Computed properties of Y2ScNbO7 (Cmcm)

Y2ScNbO7 was derived from La3NbO7 (Cmcm) by replacing 66.7% of the La by Lu in an ordered pattern, then replacing La by Sc, then replacing Lu by Y.

How was it computed?
VASP relaxed the cell in r2SCAN, with PBE PAW potentials (O, Sc_sv, Y_sv, Nb_sv), a 520 eV cutoff, Gaussian smearing of 0.1 eV. That geometry also served for the hybrid HSE06 (VASP).

Computing times, on virtual CPUs of a shared Intel Xeon server
Method | k-points | One run
r2SCAN (VASP) | 5×5×4 | not given
r2SCAN (GPAW) | 5×5×4 | 95 min on 8 CPUs
HSE06 (VASP) | 3×3×3 | not given
One run is the wall time to compute the 22-atom cell from scratch, at fixed geometry with those k-points, plus any analysis of its bands, orbitals and charges, which differs between methods.

A machine-learned potential finds that this structure, once disturbed, distorts and gains at least 58 meV per atom.

Where are the atoms?
The crystal is orthorhombic (Cmcm). Its primitive cell in extended XYZ format, in Å:
22
Lattice="5.2447 -3.6252 0 5.2447 3.6252 0 0 0 7.2949" pbc="T T T"
O 5.245 -0.643 1.824
O 5.245 0.643 5.471
O 1.308 0.159 1.824
O 9.182 -0.159 5.471
O 1.308 -0.159 5.471
O 9.182 0.159 1.824
O 6.608 -1.39 3.936
O 3.882 1.39 3.358
O 3.882 1.39 0.289
O 6.608 -1.39 7.006
O 6.608 1.39 3.358
O 3.882 -1.39 3.936
O 3.882 -1.39 7.006
O 6.608 1.39 0.289
Nb 5.245 0 0
Nb 5.245 0 3.647
Sc 0 0 0
Sc 0 0 3.647
Y 7.635 -1.516 1.824
Y 2.855 1.516 5.471
Y 7.635 1.516 5.471
Y 2.855 -1.516 1.824

What does the calculation predict?
Property | r2SCAN | HSE06
Band gap (eV) | 3.27 | 4.31
Formation energy (eV/atom) | −3.551 | n/a
Volume per atom (Å³) | 12.61 | n/a
Harmonic-mean hole mass (m_e) | 2.58 | n/a

In r2SCAN the gap is indirect; the valence edge is mainly O p; the conduction edge is mainly Nb d.

What is known of its stability?
At 0 K, the machine-learned potential MACE-MPA-0 finds it unstable, with imaginary vibration at the zone centre (down to 222i cm⁻¹).